Monoclinic Zr2As3P from first principles

The starting structure is that of ZrAs2 (Pnma), with 1/4 of the As replaced by P in one ordered arrangement.

How was it computed?
Our DFT code relaxed the cell in PBE, with our DFT code's soft PAW datasets, plane waves to 420 eV, Gaussian smearing of 0.1 eV. A copy was also relaxed with the machine-learned potential PET-OMAD-S, r2SCAN (our DFT code) and LDA (GPAW).

Computing times, on virtual CPUs of a shared Intel Xeon (Granite Rapids) server
Method | k-points | One run
PBE (our DFT code) | 4×8×3 | 1.7 min on 2 CPUs
LDA (GPAW) | 4×8×3 | not given
r2SCAN (our DFT code) | 4×8×3 | 65 s on 2 CPUs
PET-OMAD-S | n/a | under 1 s on 1 CPU
One run is the wall time to compute the 12-atom cell from scratch, at fixed geometry with those k-points, plus any analysis of its bands, orbitals and charges, which differs between methods.

The density of states is a broadened average over interpolated bands, and can be 20% or more from the value at the Fermi level itself. The formation energy's elemental references include orthorhombic P.

Where are the atoms?
Monoclinic, Pm (No. 6), with a = 6.769 Å, b = 3.669 Å, c = 9.045 Å, β = 90.3°
P 1b (0.882, 1/2, 0.459), 1a (0.084, 0, 0.148)
As 1b (0.382, 1/2, 0.045), 1a (0.623, 0, 0.958), 1a (0.112, 0, 0.540), 1b (0.413, 1/2, 0.645), 1a (0.586, 0, 0.354), 1b (0.917, 1/2, 0.852)
Zr 1b (0.264, 1/2, 0.334), 1a (0.728, 0, 0.658), 1b (0.784, 1/2, 0.166), 1a (0.226, 0, 0.840)

What is known of its stability?
At 0 K, PBE finds no imaginary vibration at the zone centre.

What does the calculation predict?
Formation energy (eV/atom): PBE gives −0.883, PET-OMAD-S gives −0.960, r2SCAN gives −0.989, LDA gives −0.984
Bulk modulus (GPa): PBE gives 114, PET-OMAD-S gives 117
Density of states within 0.4 eV of E_F (states/eV per atom): PBE gives 0.19, r2SCAN gives 0.16, LDA gives 0.19
Shear modulus (GPa): PBE gives 75, PET-OMAD-S gives 74